Relaxed structures: Fe3Pt

In Fe3Pt, one Fe atom in 24 was replaced by Ge, Sn or Sb. All runs used one cell of 32 atoms, in which the atoms and the lattice relaxed.

Ge substituting for Fe in Fe3Pt (Pm-3m), 1 in 24, spin-polarized, relaxed in r2SCAN (doubtful: the cells may differ in a second way, such as a distortion that only some of them made, so their differences needn't come from the stated change):
{"group": "P4/mmm", "cell": {"a": 7.281, "c": 7.937}, "sites": [["Fe", "1b", 0, 0, 0.5], ["Fe", "1c", 0.5, 0.5, 0], ["Fe", "1d", 0.5, 0.5, 0.5], ["Fe", "2e", 0, 0.5, 0.5], ["Fe", "2f", 0, 0.5, 0], ["Fe", "8s", 0, 0.2499, 0.2517], ["Fe", "8t", 0.2499, 0.5, 0.2506], ["Ge", "1a", 0, 0, 0], ["Pt", "4j", 0.2498, 0.2498, 0], ["Pt", "4k", 0.2499, 0.2499, 0.5]]}

Ge substituting for Fe in Fe3Pt (Pm-3m), 1 in 24, spin-polarized, relaxed in PBEsol:
{"group": "P4/mmm", "cell": {"a": 7.306, "c": 7.435}, "sites": [["Fe", "1b", 0, 0, 0.5], ["Fe", "1c", 0.5, 0.5, 0], ["Fe", "1d", 0.5, 0.5, 0.5], ["Fe", "2e", 0, 0.5, 0.5], ["Fe", "2f", 0, 0.5, 0], ["Fe", "8s", 0, 0.2531, 0.2529], ["Fe", "8t", 0.2502, 0.5, 0.251], ["Ge", "1a", 0, 0, 0], ["Pt", "4j", 0.2509, 0.2509, 0], ["Pt", "4k", 0.2504, 0.2504, 0.5]]}

Ge substituting for Fe in Fe3Pt (Pm-3m), 1 in 24, spin-polarized, relaxed in HSE06 (doubtful: the cells may differ in a second way, such as a distortion that only some of them made, so their differences needn't come from the stated change):
{"group": "P4/mmm", "cell": {"a": 7.308, "c": 8.218}, "sites": [["Fe", "1b", 0, 0, 0.5], ["Fe", "1c", 0.5, 0.5, 0], ["Fe", "1d", 0.5, 0.5, 0.5], ["Fe", "2e", 0, 0.5, 0.5], ["Fe", "2f", 0, 0.5, 0], ["Fe", "8s", 0, 0.2522, 0.2507], ["Fe", "8t", 0.2506, 0.5, 0.2508], ["Ge", "1a", 0, 0, 0], ["Pt", "4j", 0.2497, 0.2497, 0], ["Pt", "4k", 0.2491, 0.2491, 0.5]]}

Ge substituting for Fe in Fe3Pt (Pm-3m), 1 in 24, spin-polarized, relaxed in HISS (doubtful: the cells may differ in a second way, such as a distortion that only some of them made, so their differences needn't come from the stated change):
{"group": "P4/mmm", "cell": {"a": 7.34, "c": 8.364}, "sites": [["Fe", "1b", 0, 0, 0.5], ["Fe", "1c", 0.5, 0.5, 0], ["Fe", "1d", 0.5, 0.5, 0.5], ["Fe", "2e", 0, 0.5, 0.5], ["Fe", "2f", 0, 0.5, 0], ["Fe", "8s", 0, 0.2491, 0.2511], ["Fe", "8t", 0.2474, 0.5, 0.2516], ["Ge", "1a", 0, 0, 0], ["Pt", "4j", 0.251, 0.251, 0], ["Pt", "4k", 0.2502, 0.2502, 0.5]]}

Sn substituting for Fe in Fe3Pt (Pm-3m), 1 in 24, spin-polarized, relaxed in r2SCAN (doubtful: the cells may differ in a second way, such as a distortion that only some of them made, so their differences needn't come from the stated change):
{"group": "P4/mmm", "cell": {"a": 7.386, "c": 7.842}, "sites": [["Fe", "1b", 0, 0, 0.5], ["Fe", "1c", 0.5, 0.5, 0], ["Fe", "1d", 0.5, 0.5, 0.5], ["Fe", "2e", 0, 0.5, 0.5], ["Fe", "2f", 0, 0.5, 0], ["Fe", "8s", 0, 0.2659, 0.2541], ["Fe", "8t", 0.2559, 0.5, 0.2529], ["Pt", "4j", 0.2565, 0.2565, 0], ["Pt", "4k", 0.2503, 0.2503, 0.5], ["Sn", "1a", 0, 0, 0]]}

Sn substituting for Fe in Fe3Pt (Pm-3m), 1 in 24, spin-polarized, relaxed in PBEsol:
{"group": "P4/mmm", "cell": {"a": 7.362, "c": 7.432}, "sites": [["Fe", "1b", 0, 0, 0.5], ["Fe", "1c", 0.5, 0.5, 0], ["Fe", "1d", 0.5, 0.5, 0.5], ["Fe", "2e", 0, 0.5, 0.5], ["Fe", "2f", 0, 0.5, 0], ["Fe", "8s", 0, 0.2633, 0.2555], ["Fe", "8t", 0.2548, 0.5, 0.2535], ["Pt", "4j", 0.2563, 0.2563, 0], ["Pt", "4k", 0.2507, 0.2507, 0.5], ["Sn", "1a", 0, 0, 0]]}

Sn substituting for Fe in Fe3Pt (Pm-3m), 1 in 24, spin-polarized, relaxed in HSE06 (doubtful: the cells may differ in a second way, such as a distortion that only some of them made, so their differences needn't come from the stated change):
{"group": "P4/mmm", "cell": {"a": 7.421, "c": 8.042}, "sites": [["Fe", "1b", 0, 0, 0.5], ["Fe", "1c", 0.5, 0.5, 0], ["Fe", "1d", 0.5, 0.5, 0.5], ["Fe", "2e", 0, 0.5, 0.5], ["Fe", "2f", 0, 0.5, 0], ["Fe", "8s", 0, 0.2667, 0.2529], ["Fe", "8t", 0.2553, 0.5, 0.253], ["Pt", "4j", 0.2563, 0.2563, 0], ["Pt", "4k", 0.249, 0.249, 0.5], ["Sn", "1a", 0, 0, 0]]}

Sb substituting for Fe in Fe3Pt (Pm-3m), 1 in 24, spin-polarized, relaxed in r2SCAN (doubtful: the cells may differ in a second way, such as a distortion that only some of them made, so their differences needn't come from the stated change):
{"group": "P4/mmm", "cell": {"a": 7.382, "c": 7.866}, "sites": [["Fe", "1b", 0, 0, 0.5], ["Fe", "1c", 0.5, 0.5, 0], ["Fe", "1d", 0.5, 0.5, 0.5], ["Fe", "2e", 0, 0.5, 0.5], ["Fe", "2f", 0, 0.5, 0], ["Fe", "8s", 0, 0.2653, 0.2548], ["Fe", "8t", 0.2552, 0.5, 0.2529], ["Pt", "4j", 0.2569, 0.2569, 0], ["Pt", "4k", 0.2506, 0.2506, 0.5], ["Sb", "1a", 0, 0, 0]]}

Sb substituting for Fe in Fe3Pt (Pm-3m), 1 in 24, spin-polarized, relaxed in PBEsol:
{"group": "P4/mmm", "cell": {"a": 7.356, "c": 7.447}, "sites": [["Fe", "1b", 0, 0, 0.5], ["Fe", "1c", 0.5, 0.5, 0], ["Fe", "1d", 0.5, 0.5, 0.5], ["Fe", "2e", 0, 0.5, 0.5], ["Fe", "2f", 0, 0.5, 0], ["Fe", "8s", 0, 0.2624, 0.2559], ["Fe", "8t", 0.254, 0.5, 0.2537], ["Pt", "4j", 0.2565, 0.2565, 0], ["Pt", "4k", 0.2508, 0.2508, 0.5], ["Sb", "1a", 0, 0, 0]]}

Sb substituting for Fe in Fe3Pt (Pm-3m), 1 in 24, spin-polarized, relaxed in HSE06 (doubtful: the cells may differ in a second way, such as a distortion that only some of them made, so their differences needn't come from the stated change):
{"group": "P4/mmm", "cell": {"a": 7.425, "c": 8.048}, "sites": [["Fe", "1b", 0, 0, 0.5], ["Fe", "1c", 0.5, 0.5, 0], ["Fe", "1d", 0.5, 0.5, 0.5], ["Fe", "2e", 0, 0.5, 0.5], ["Fe", "2f", 0, 0.5, 0], ["Fe", "8s", 0, 0.2663, 0.2529], ["Fe", "8t", 0.2547, 0.5, 0.2532], ["Pt", "4j", 0.2573, 0.2573, 0], ["Pt", "4k", 0.2488, 0.2488, 0.5], ["Sb", "1a", 0, 0, 0]]}
